Relaxed structures: CuNi2O4

One point defect at a time was put into CuNi2O4: Ni vacancy; Cu vacancy. The perfect cell has 28 atoms. Its lattice was held, and the atoms relaxed.

CuNi2O4 (Fd-3m), spin-polarized, relaxed in PBEsol (VASP):
{"group": "Fd-3m", "origin": 2, "cell": {"a": 8.081}, "sites": [["Cu", "8b", 0.125, 0.125, 0.625], ["Ni", "16c", 0, 0, 0], ["O", "32e", 0.0132, 0.0132, 0.2368]]}

A neutral Ni vacancy in CuNi2O4 (Fd-3m), 28-atom cell, spin-polarized, relaxed in PBEsol (VASP):
{"group": "P2/m", "cell": {"a": 5.714, "b": 5.714, "c": 8.081, "beta": 90.0}, "sites": [["Cu", "2m", 0.2462, 0, 0.8878], ["Cu", "2n", 0.236, 0.5, 0.6274], ["Ni", "1c", 0, 0, 0.5], ["Ni", "1e", 0.5, 0.5, 0], ["Ni", "1g", 0.5, 0, 0.5], ["Ni", "4o", 0.2544, 0.2521, 0.2492], ["O", "2m", 0.0269, 0, 0.2615], ["O", "2m", 0.478, 0, 0.2651], ["O", "2n", 0.0472, 0.5, 0.2579], ["O", "2n", 0.482, 0.5, 0.2393], ["O", "4o", 0.2516, 0.2202, 0.4877], ["O", "4o", 0.2707, 0.2684, 0.0224]]}

A neutral Cu vacancy in CuNi2O4 (Fd-3m), 28-atom cell, spin-polarized, relaxed in PBEsol (VASP):
{"group": "P-4m2", "cell": {"a": 5.714, "c": 8.081}, "sites": [["Cu", "1b", 0.5, 0.5, 0], ["Cu", "2g", 0, 0.5, 0.2518], ["Ni", "4j", 0, 0.2505, 0.8748], ["Ni", "4k", 0.247, 0.5, 0.6265], ["O", "4j", 0, 0.223, 0.1114], ["O", "4j", 0, 0.2845, 0.6442], ["O", "4k", 0.2234, 0.5, 0.8641], ["O", "4k", 0.2786, 0.5, 0.3891]]}
